Computed properties of SrNiS2O (Cmcm)

SrNiS2O was built from SrNiO3 (P63/mmc) by replacing 66.7% of the O by S in an ordered pattern.

r2SCAN: meta-GGA DFT (our DFT code), gave the structure
PBEsol: plane-wave DFT (our DFT code), relaxed for itself
PET-MAD-S 1.6: machine-learned potential, relaxed for itself
LDA: plane-wave DFT (VASP), at the r2SCAN geometry

Computing times, on virtual CPUs of a shared AMD EPYC server
Method | k-points | One run
r2SCAN (our DFT code) | 6×6×6 | 68 s on 1 CPU
r2SCAN (VASP) | 6×6×6 | not given
PBEsol (our DFT code) | 6×6×6 | 51 s on 1 CPU
LDA (VASP) | 6×6×6 | not given
r2SCAN (our DFT code, second run) | 6×6×6 | 45 s on 1 CPU
TASK (VASP) | 6×6×6 | not given
HSE06 (our DFT code) | 4×4×4 | 76 s on 2 CPUs
HSE12 (our DFT code) | 4×4×4 | 97 s on 2 CPUs
PET-MAD-S 1.6 | n/a | under 1 s on 1 CPU
PBEsol+DMFT (w2dynamics) | 8×6×8 | not given
One run is the wall time to compute the 10-atom cell from scratch, at fixed geometry with those k-points, plus any analysis of its bands, orbitals and charges, which differs between methods. DMFT's k-points and times are for primitive cells, which can have fewer atoms, and one run covers its bands and all the iterations of its loop.

The cell's proportions changed by 33% as it relaxed. A machine-learned potential finds that this structure, once disturbed, distorts and gains at least 6 meV per atom. The properties listed below are for a state with no moment on Ni. The formation energy's elemental references include the S8 molecule. The density of states is a broadened average over interpolated bands, and can be 20% or more from the value at the Fermi level itself.

data_SrNiS2O
_symmetry_space_group_name_H-M 'Cmcm'
_symmetry_Int_Tables_number 63
_cell_length_a 5.143
_cell_length_b 11.747
_cell_length_c 5.673
_cell_angle_alpha 90
_cell_angle_beta 90
_cell_angle_gamma 90
loop_
_atom_site_label
_atom_site_fract_x
_atom_site_fract_y
_atom_site_fract_z
S1 0.2365 0.3842 0.25
O1 0 0.1021 0.25
Ni1 0 0 0
Sr1 0 0.6439 0.25

Formation energy (eV/atom): r2SCAN gives −1.297, PBEsol gives −1.193
Volume per atom (Å³): r2SCAN gives 17.14, PBEsol gives 16.54, PET-MAD-S 1.6 gives 17.20
Density of states within 0.4 eV of E_F (states/eV per atom): r2SCAN gives 0.43, PBEsol gives 0.56, LDA gives 0.60

It has no band gap in r2SCAN, and the states at the Fermi level are mainly S p and Ni d. Dynamical mean-field theory (PBEsol+DMFT in w2dynamics; U = 8.9 eV and J = 0.93 eV on Ni d; a static U of 8 eV on O p and 3 eV on S p) describes the paramagnet at 600 K. Such results depend on U and J, and some true Mott insulators stay metals. The paramagnet is a bad metal, in which d electrons of Ni scatter too strongly to form quasiparticles, so it has no mass enhancement. It has unscreened d moments of up to 1.4 μB.

At 0 K, PBEsol finds it unstable, with imaginary vibration at the zone centre (down to 74i cm⁻¹).